Relaxed structures: In3Al2N3As2

In In3Al2N3As2, every N atom was replaced by P or Sb. Each began in the structure of In3Al2N3As2, and the atoms and the lattice relaxed within its symmetry.

In3Al2N3As2 (Cm), relaxed in AM05 (SIESTA) (doubtful: the result may have an error that comes from the set-up or the analysis):
{"group": "Cm", "cell": {"a": 12.337, "b": 3.664, "c": 9.256, "beta": 122.0}, "sites": [["Al", "2a", 0.0861, 0.5, 0.4061], ["Al", "2a", 0.1965, 0, 0.8406], ["As", "2a", 0.092, 0.5, 0.1499], ["As", "2a", 0.2128, 0, 0.5842], ["In", "2a", 0.3211, 0.5, 0.2025], ["In", "2a", 0.4316, 0, 0.5988], ["In", "2a", 0.4539, 0.5, 0.9336], ["N", "2a", 0.0175, 0, 0.7489], ["N", "2a", 0.2717, 0.5, 0.9343], ["N", "2a", 0.4166, 0, 0.3511]]}

In3Al2P3As2 (Cm), relaxed in r2SCAN (VASP) (doubtful: the result may have an error that comes from the set-up or the analysis):
{"group": "Cm", "cell": {"a": 13.605, "b": 4.102, "c": 10.074, "beta": 119.58}, "sites": [["Al", "2a", 0.3026, 0.5, 0.2003], ["Al", "2a", 0.4003, 0, 0.5925], ["As", "2a", 0.3058, 0.5, 0.4476], ["As", "2a", 0.3987, 0, 0.8341], ["In", "2a", 0.006, 0, 0.0039], ["In", "2a", 0.0962, 0.5, 0.4006], ["In", "2a", 0.1958, 0, 0.8046], ["P", "2a", 0.0905, 0.5, 0.6503], ["P", "2a", 0.2136, 0, 0.07], ["P", "2a", 0.4906, 0.5, 0.2461]]}

In3Al2P3As2 (Cm), relaxed in PBEsol (VASP) (doubtful: the result may have an error that comes from the set-up or the analysis):
{"group": "Cm", "cell": {"a": 13.569, "b": 4.096, "c": 10.049, "beta": 119.61}, "sites": [["Al", "2a", 0.0997, 0.5, 0.4076], ["Al", "2a", 0.1977, 0, 0.8005], ["As", "2a", 0.1011, 0.5, 0.165], ["As", "2a", 0.1948, 0, 0.5527], ["In", "2a", 0.3044, 0.5, 0.1956], ["In", "2a", 0.4041, 0, 0.5994], ["In", "2a", 0.4938, 0.5, 0.9956], ["P", "2a", 0.0088, 0, 0.7534], ["P", "2a", 0.2868, 0.5, 0.9308], ["P", "2a", 0.4089, 0, 0.3495]]}

In3Al2P3As2 (Cm), relaxed in AM05 (SIESTA) (doubtful: the result may have an error that comes from the set-up or the analysis):
{"group": "Cm", "cell": {"a": 13.656, "b": 4.121, "c": 10.111, "beta": 119.58}, "sites": [["Al", "2a", 0.3023, 0.5, 0.1998], ["Al", "2a", 0.4003, 0, 0.5924], ["As", "2a", 0.3054, 0.5, 0.4474], ["As", "2a", 0.3989, 0, 0.8348], ["In", "2a", 0.0062, 0, 0.0041], ["In", "2a", 0.096, 0.5, 0.4005], ["In", "2a", 0.1957, 0, 0.8045], ["P", "2a", 0.0909, 0.5, 0.6505], ["P", "2a", 0.2134, 0, 0.0695], ["P", "2a", 0.4909, 0.5, 0.2464]]}
